Relaxed structures: CaCrF5

In CaCrF5, one Ca atom in 4 was replaced by Y, In or Lu. All runs used one cell of 28 atoms, in which the atoms and the lattice relaxed.

Y substituting for Ca in CaCrF5 (C2/c), 1 in 4, spin-polarized, relaxed in r2SCAN:
28
Lattice="0 -6.4375 0 1.2228 3.2187 6.9293 -8.9933 0 -0.0099" pbc="T T T"
Cr -0.014 -0.028 0.005
F -0.196 -1.925 0.224
F -4.746 -5.134 0.269
F -2.81 -3.354 0.82
F -7.272 -0.167 0.845
Ca -0.818 -3.544 1.731
F -5.315 -2.622 1.726
Y -5.315 -0.296 1.726
F -0.818 0.473 1.731
F -7.821 -3.354 2.633
F -3.359 -0.167 2.607
F -1.441 -1.925 3.238
F -5.884 1.303 3.183
Cr -6.138 -3.195 3.473
Cr -1.623 -0.028 3.457
F -6.305 -1.229 3.592
F -1.854 -4.568 3.663
F -4.448 -3.036 4.307
F 0.06 0.106 4.268
F -6.957 -3.741 5.222
Ca -2.433 -2.922 5.152
F -2.45 -0.522 5.159
Ca -6.974 0.297 5.23
F -0.474 -3.113 6.124
F -4.96 0.183 6.074
F -7.553 -1.349 6.719
F -3.102 1.99 6.789
Cr -3.269 0.023 6.909

Y substituting for Ca in CaCrF5 (C2/c), 1 in 4, spin-polarized, relaxed in PBEsol:
28
Lattice="0 -6.4116 0 1.2114 3.2058 6.9184 -8.9603 0 -0.0009" pbc="T T T"
Cr -0.012 -0.023 0.001
F -0.185 -1.919 0.214
F -4.717 -5.114 0.281
F -2.804 -3.326 0.824
F -7.234 -0.157 0.842
Ca -0.817 -3.523 1.729
F -5.297 -2.609 1.729
Y -5.297 -0.295 1.729
F -0.817 0.477 1.729
F -7.791 -3.326 2.634
F -3.36 -0.157 2.616
F -1.45 -1.919 3.245
F -5.878 1.297 3.177
Cr -6.117 -3.188 3.469
Cr -1.623 -0.023 3.458
F -6.271 -1.232 3.592
F -1.842 -4.539 3.656
F -4.433 -3.046 4.295
F 0.058 0.102 4.264
Ca -2.426 -2.913 5.143
F -6.927 -3.728 5.201
F -2.456 -0.522 5.175
Ca -6.957 0.293 5.234
F -0.481 -3.104 6.113
F -4.951 0.16 6.081
F -7.542 -1.333 6.721
F -3.112 1.974 6.784
Cr -3.266 0.018 6.908

In substituting for Ca in CaCrF5 (C2/c), 1 in 4, spin-polarized, relaxed in r2SCAN:
28
Lattice="0 -6.4066 0 1.2173 3.2033 6.8829 -8.9331 0 -0.0131" pbc="T T T"
Cr -4.485 -3.167 0
Cr -8.899 -0.038 -0.003
F -0.178 -1.927 0.212
F -4.745 -5.108 0.331
F -2.79 -3.333 0.796
F -7.151 -0.218 0.879
Ca -0.812 -3.535 1.719
F -5.279 -2.566 1.713
In -5.279 -0.272 1.713
F -0.812 0.452 1.719
F -3.406 -0.218 2.546
F -7.768 -3.333 2.629
F -5.813 1.299 3.094
F -1.447 -1.927 3.226
Cr -6.073 -3.167 3.425
Cr -1.659 -0.038 3.428
F -6.234 -1.19 3.523
F -1.895 -4.553 3.628
F -4.396 -3.01 4.262
F 0.012 0.109 4.263
F -2.49 -0.523 5.141
F -6.85 -3.727 5.167
Ca -2.41 -2.91 5.151
Ca -6.93 0.293 5.157
F -4.945 0.193 6.046
F -0.42 -3.094 6.058
F -7.446 -1.349 6.679
F -3.107 2.013 6.785

In substituting for Ca in CaCrF5 (C2/c), 1 in 4, spin-polarized, relaxed in PBEsol:
28
Lattice="0 -6.4045 0 1.2177 3.2022 6.8623 -8.9107 0 -0.0176" pbc="T T T"
Cr -4.469 -3.174 -0.002
Cr -8.888 -0.028 -0.013
F -0.174 -1.917 0.206
F -4.704 -5.102 0.301
F -2.782 -3.319 0.794
F -7.145 -0.197 0.856
Ca -0.809 -3.521 1.713
F -5.265 -2.606 1.705
In -5.265 -0.268 1.705
F -0.809 0.467 1.713
F -7.748 -3.319 2.615
F -3.384 -0.197 2.553
F -5.825 1.302 3.108
F -1.445 -1.917 3.221
Cr -6.061 -3.174 3.411
Cr -1.642 -0.028 3.422
F -6.214 -1.216 3.525
F -1.865 -4.543 3.618
F -4.388 -3.037 4.241
F 0.031 0.11 4.249
F -6.838 -3.726 5.135
Ca -2.407 -2.91 5.128
F -2.473 -0.524 5.136
Ca -6.905 0.293 5.143
F -0.432 -3.092 6.04
F -4.923 0.166 6.03
F -7.447 -1.341 6.653
F -3.098 1.986 6.746

Lu substituting for Ca in CaCrF5 (C2/c), 1 in 4, spin-polarized, relaxed in r2SCAN:
28
Lattice="0 -6.4194 0 1.2198 3.2097 6.9118 -8.9691 0 -0.0102" pbc="T T T"
Cr -8.962 -0.035 -0.003
F -0.186 -1.929 0.22
F -4.751 -5.119 0.312
F -2.803 -3.341 0.814
F -7.224 -0.181 0.855
Ca -0.816 -3.541 1.727
F -5.301 -2.576 1.722
Lu -5.301 -0.291 1.722
F -0.816 0.462 1.727
F -7.798 -3.341 2.629
F -3.377 -0.181 2.588
F -5.85 1.3 3.131
F -1.446 -1.929 3.233
Cr -1.639 -0.035 3.446
Cr -6.112 -3.181 3.453
F -6.273 -1.206 3.56
F -1.87 -4.558 3.652
F -4.427 -3.023 4.291
F 0.04 0.102 4.265
F -6.915 -3.735 5.201
Ca -2.423 -2.917 5.153
F -2.466 -0.526 5.154
Ca -6.958 0.293 5.202
F -0.453 -3.107 6.1
F -4.954 0.186 6.064
F -7.512 -1.348 6.703
F -3.109 2.003 6.795
Cr -3.27 0.029 6.902

Lu substituting for Ca in CaCrF5 (C2/c), 1 in 4, spin-polarized, relaxed in PBEsol:
28
Lattice="0 -6.3957 0 1.2084 3.1979 6.9026 -8.9404 0 -0.0005" pbc="T T T"
Cr -8.935 -0.029 0.002
F -0.177 -1.923 0.212
F -4.721 -5.101 0.319
F -2.799 -3.313 0.821
F -7.195 -0.17 0.852
Ca -0.815 -3.521 1.726
F -5.286 -2.569 1.725
Lu -5.286 -0.29 1.725
F -0.815 0.468 1.726
F -7.773 -3.313 2.63
F -3.376 -0.17 2.599
F -5.85 1.295 3.132
F -1.454 -1.923 3.24
Cr -1.636 -0.029 3.448
Cr -6.095 -3.174 3.452
F -1.855 -4.531 3.647
F -6.244 -1.211 3.565
F -4.416 -3.035 4.282
F 0.041 0.098 4.261
Ca -2.419 -2.909 5.143
F -6.894 -3.724 5.183
F -2.469 -0.527 5.17
Ca -6.944 0.289 5.21
F -0.464 -3.1 6.093
F -4.947 0.163 6.072
F -7.508 -1.333 6.707
F -3.119 1.987 6.789
Cr -3.268 0.023 6.902
